Na3SbSe3S (R3m)

This crystal was built from Na3SbS4 (I-43m) by replacing 75% of the S by Se in an ordered pattern.

Our DFT code relaxed the cell in PBE, with our DFT code's soft PAW datasets, plane waves to 420 eV, Gaussian smearing of 0.02 eV. That geometry also served for G0W0@PBEsol (VASP). A copy was also relaxed with the machine-learned potential PET-OMat-S.

Computing times, on virtual CPUs of a shared Intel Xeon (Granite Rapids) server
Method | k-points | One run
PBE (our DFT code) | 5×5×5 | 48 s on 1 CPU
r2SCAN (our DFT code) | 5×5×5 | 30 s on 1 CPU
G0W0@PBEsol (VASP) | 2×2×2 | not given
PET-OMat-S | n/a | under 1 s on 1 CPU
One run is the wall time to compute the 8-atom cell from scratch, at fixed geometry with those k-points, plus any analysis of its bands, orbitals and charges, which differs between methods.

The G0W0@PBEsol gap is rough, as its k-mesh is coarse. The formation energy's elemental references include the S8 molecule.

{"space_group": "R3m (No. 160, hexagonal axes)", "abc_angstrom": [10.807, 10.807, 6.298], "angles": [90, 90, 120], "sites": [["Na", "9b", 0.1791, 0.3582, 0.3067], ["Se", "9b", 0.2561, 0.128, 0.1401], ["S", "3a", 0, 0, 0.642], ["Sb", "3a", 0, 0, 0.0177]]}

Property | PBE | G0W0@PBEsol | PET-OMat-S
Band gap (eV) | 1.11 | 2.29 | n/a
Formation energy (eV/atom) | −0.740 | n/a | −0.744
Volume per atom (Å³) | 26.54 | n/a | 26.46
Bulk modulus (GPa) | 18 | n/a | 18
Harmonic-mean electron mass (m_e) | 0.635 | n/a | n/a

In PBE the gap is direct; the valence edge is mainly Se p; the conduction edge is mainly Se p and Sb s.

The measured lattice constant a is 7.42 Å (Xiong et al., 2018; on samples of about this composition whose sites are disordered), while PBE gives 7.520 Å for the parent's cell size.

At 0 K, PBE finds no imaginary vibration at the zone centre, though PET-OMat-S finds a vibration that is very soft or unstable.